Relaxed structures: Cu2HfSSe2

One point defect at a time was put into Cu2HfSSe2: S vacancy; Cu-on-Hf antisite. The perfect cell has 24 atoms. Its lattice was held, and the atoms relaxed.

Cu2HfSSe2 (P-1), relaxed in r2SCAN:
{"group": "P-1", "cell": {"a": 3.823, "b": 6.795, "c": 9.589, "alpha": 96.09, "beta": 101.5, "gamma": 90.0}, "sites": [["Cu", "2i", 0.0408, 0.167, 0.0819], ["Cu", "2i", 0.2912, 0.5603, 0.5824], ["Hf", "2i", 0.3553, 0.9531, 0.7105], ["S", "2i", 0.0851, 0.8582, 0.1705], ["Se", "2i", 0.246, 0.2152, 0.4924], ["Se", "2i", 0.419, 0.6377, 0.8379]]}

Cu2HfSSe2 (P-1), relaxed in PBEsol:
{"group": "P-1", "cell": {"a": 3.782, "b": 6.679, "c": 9.493, "alpha": 95.91, "beta": 101.49, "gamma": 90.0}, "sites": [["Cu", "2i", 0.0415, 0.1665, 0.0828], ["Cu", "2i", 0.2907, 0.5636, 0.5817], ["Hf", "2i", 0.3563, 0.9551, 0.7126], ["S", "2i", 0.0845, 0.851, 0.1685], ["Se", "2i", 0.2462, 0.2136, 0.4919], ["Se", "2i", 0.4196, 0.6318, 0.8393]]}

A neutral S vacancy in Cu2HfSSe2 (P-1), 24-atom cell, relaxed in r2SCAN:
23
Lattice="0 7.6455 0 0.7011 3.8227 -6.7584 -9.3962 -1.9114 0.0477" pbc="T T T"
Hf -6.033 3.826 -6.378
Hf -6.038 7.639 -6.372
Cu -7.822 5.732 -5.87
S -1.017 3.814 -5.788
S -0.936 7.656 -5.803
Cu -8.049 1.91 -5.555
Se -4.23 5.737 -5.278
Se -4.254 9.554 -5.258
Se -7.448 3.844 -4.261
Se -7.451 7.622 -4.257
Cu -5.102 3.811 -3.753
Cu -5.106 7.66 -3.748
Cu -3.586 1.914 -2.945
Cu -3.648 5.734 -2.93
Se -1.242 1.929 -2.419
Se -1.289 5.719 -2.426
Se -4.51 0.028 -1.421
Se -4.516 3.795 -1.418
Cu -0.601 3.834 -1.101
Cu -0.673 7.635 -1.111
S -7.712 5.732 -0.9
Hf -2.667 1.932 -0.285
Hf -2.703 5.715 -0.285

A neutral S vacancy in Cu2HfSSe2 (P-1), 24-atom cell, relaxed in PBEsol:
23
Lattice="0 7.5632 0 0.6814 3.7816 -6.6444 -9.3024 -1.8908 0.0292" pbc="T T T"
Hf -6.011 3.789 -6.307
Hf -6.016 7.554 -6.301
S -1.004 3.773 -5.651
Cu -7.798 5.67 -5.725
S -0.919 7.575 -5.658
Cu -7.972 1.89 -5.488
Se -4.205 5.675 -5.215
Se -4.233 9.452 -5.201
Se -7.393 3.794 -4.163
Se -7.397 7.549 -4.16
Cu -5.042 3.772 -3.73
Cu -5.047 7.574 -3.723
Cu -3.56 1.892 -2.893
Cu -3.619 5.672 -2.872
Se -1.212 1.913 -2.421
Se -1.257 5.652 -2.427
Se -4.458 0.026 -1.401
Se -4.467 3.754 -1.399
Cu -0.598 3.793 -1.077
Cu -0.679 7.553 -1.095
S -7.652 5.671 -0.955
Hf -2.621 1.916 -0.276
Hf -2.659 5.649 -0.276

A neutral Cu-on-Hf antisite in Cu2HfSSe2 (P-1), 24-atom cell, relaxed in r2SCAN:
24
Lattice="0 7.6455 0 0.7011 3.8227 -6.7584 -9.3962 -1.9114 0.0477" pbc="T T T"
Hf -5.973 3.835 -6.43
Hf -5.952 7.635 -6.434
S -0.979 3.752 -5.866
S -0.984 7.72 -5.859
Cu -8.078 1.88 -5.607
Cu -8.087 5.76 -5.587
Se -4.217 5.733 -5.3
Se -4.232 9.565 -5.185
Se -7.477 3.812 -4.305
Se -7.439 7.652 -4.277
Cu -5.135 3.821 -3.8
Cu -5.103 7.653 -3.804
Cu -3.757 5.729 -2.935
Cu -3.637 1.914 -2.551
Se -1.293 1.905 -2.451
Se -1.372 5.732 -2.513
Se -4.566 -0.046 -1.484
Se -4.57 3.872 -1.484
Cu -0.679 3.861 -1.227
Cu -0.658 7.599 -1.227
S -7.72 1.916 -0.909
S -7.707 5.731 -0.908
Hf -2.796 5.737 -0.294
Cu -1.931 1.915 -0.092

A neutral Cu-on-Hf antisite in Cu2HfSSe2 (P-1), 24-atom cell, relaxed in PBEsol:
24
Lattice="0 7.5632 0 0.6814 3.7816 -6.6444 -9.3024 -1.8908 0.0292" pbc="T T T"
Hf -5.945 3.788 -6.343
Hf -5.93 7.56 -6.347
S -0.978 3.757 -5.713
S -0.987 7.58 -5.71
Cu -7.99 1.873 -5.532
Cu -8 5.69 -5.519
Se -4.139 5.677 -5.26
Se -4.191 9.461 -5.116
Se -7.398 3.778 -4.2
Se -7.381 7.567 -4.184
Cu -5.044 3.779 -3.758
Cu -5.033 7.571 -3.756
Cu -3.663 5.673 -2.901
Cu -3.628 1.899 -2.545
Se -1.304 5.668 -2.485
Se -1.285 1.881 -2.447
Se -4.498 -0.056 -1.444
Se -4.508 3.849 -1.447
Cu -0.677 3.788 -1.163
Cu -0.664 7.542 -1.163
S -7.65 1.892 -0.958
S -7.642 5.677 -0.962
Hf -2.7 5.669 -0.267
Cu -2.218 1.886 -0.162
